Ti3CuN (P63/mmc)

This crystal was built from Ti3AuN (P63/mmc) by replacing Au by Cu.

How was it computed?
Our DFT code relaxed the cell in r2SCAN, with our DFT code's soft PAW datasets, plane waves to 500 eV, Gaussian smearing of 0.1 eV. That geometry also served for the hybrid HSE06 (our DFT code). A copy was also relaxed with PBEsol (our DFT code).

Computing times, on virtual CPUs of a shared AMD EPYC server
Method | k-points | One run
r2SCAN (our DFT code) | 6×6×6 | 37 s on 1 CPU
PBEsol (our DFT code) | 6×6×6 | 17 s on 1 CPU
SCAN+rVV10 (VASP) | 6×6×6 | not given
MS2 (VASP) | 6×6×6 | not given
HSE06 (our DFT code) | 6×6×6 | 67 s on 4 CPUs
One run is the wall time to compute the 10-atom cell from scratch, at fixed geometry with those k-points, plus any analysis of its bands, orbitals and charges, which differs between methods.

A machine-learned potential finds that this structure, once disturbed, distorts and gains at least 10 meV per atom. HSE06 tends to make a metal's bands too wide and its moments too large, so a GGA is often nearer to measurement. The density of states is a broadened average over interpolated bands, and can be 20% or more from the value at the Fermi level itself.

Where are the atoms?
data_Ti3CuN
_symmetry_space_group_name_H-M 'P63/mmc'
_symmetry_Int_Tables_number 194
_cell_length_a 5.617
_cell_length_b 5.617
_cell_length_c 4.872
_cell_angle_alpha 90
_cell_angle_beta 90
_cell_angle_gamma 120
loop_
_atom_site_label
_atom_site_fract_x
_atom_site_fract_y
_atom_site_fract_z
N1 0 0 0
Ti1 0.3382 0.1691 0.25
Cu1 0.3333 0.6667 0.25

What is known of its stability?
At 0 K, PBEsol finds no imaginary vibration at the zone centre, though the machine-learned potential PET-OMat-S finds it unstable, with imaginary vibration at the zone centre (down to 68i cm⁻¹).

What does the calculation predict?
Property | r2SCAN | HSE06 | PBEsol
Formation energy (eV/atom) | −0.786 | n/a | −0.786
Volume per atom (Å³) | 13.31 | n/a | 13.04
Bulk modulus (GPa) | n/a | n/a | 155
Density of states at E_F (states/eV per atom) | 0.70 | 0.45 | 0.80
Shear modulus (GPa) | n/a | n/a | 78

It has no band gap in r2SCAN, and the states at the Fermi level are mainly Ti d. It has none in HSE06 either. The machine-learned potential PET-OMat-S disagrees on the shear modulus, giving 48 GPa.